Ni3BAs (Cmcm)

The starting structure is that of Cr3CAs (Cmcm), with Cr replaced by Ni, and C replaced by B.

VASP relaxed the atoms and the lattice in PBE, with PBE PAW potentials (B, Ni_pv, As), a 520 eV cutoff, Gaussian smearing of 0.1 eV and 10×10×4 k-points along the computed cell's own vectors. The spins are collinear and spin–orbit coupling is left out, so no moment has an orbital part. An atom's moment is the part within a sphere round it, so the atoms' moments needn't add up to the cell's.

Computing times, on virtual CPUs of a shared Intel Xeon server
Method | k-points | Work | Runs | Total CPU time
PBE (VASP) | 10×10×4 | 1 cell of 10 atoms, relaxed | 11 | 7.1 h
A total includes any relaxation, mostly from another method's geometry, and further runs for band edges, spin states, other properties or references, whose cells and meshes can differ.

The PBE formation energy is against the pure elements, each relaxed by the same method, and has no fitted corrections. In a test on known compounds, such values lay typically 0.05 eV per atom from measured enthalpies, and over 0.18 in one case of ten. It doesn't show whether the crystal is stable against other compounds.

The crystal is orthorhombic (Cmcm). Its 10-atom cell in fractional coordinates:
a, b, c = 4.944, 4.944, 7.825 Å; α, β, γ = 90°, 90°, 143.96°
B 0 0 0
B 0 0 0.5
Ni 0.6336 0.3664 0.9918
Ni 0.3664 0.6336 0.0082
Ni 0.6336 0.3664 0.5082
Ni 0.3664 0.6336 0.4918
Ni 0.9462 0.0538 0.75
Ni 0.0538 0.9462 0.25
As 0.2273 0.7727 0.75
As 0.7727 0.2273 0.25

Spin moments in μB, in the same order of atoms:
PBE: 0.00 0.00 0.00 0.00 0.00 0.00 0.00 0.00 0.00 0.00

Property | Method and value
Net spin moment of the 10-atom cell | PBE gives 0.00 μB
Formation energy | PBE gives −0.106 eV/atom
Volume | PBE gives 11.25 Å³ per atom

In PBE the state given has no atom with a moment of 0.1 μB or more, and no gap or one of under 0.1 eV. Its spins started with sizes of 1.5 μB on Ni. The crystal was first relaxed from a start with parallel spins, and two other patterns of signs were then tried at that geometry. Both ended with much the same moments as the first. An order that wasn't tried may lie lower. The relaxation kept the symmetry of the atoms and their starting spins. Any distortions of under 0.02 Å were then averaged out.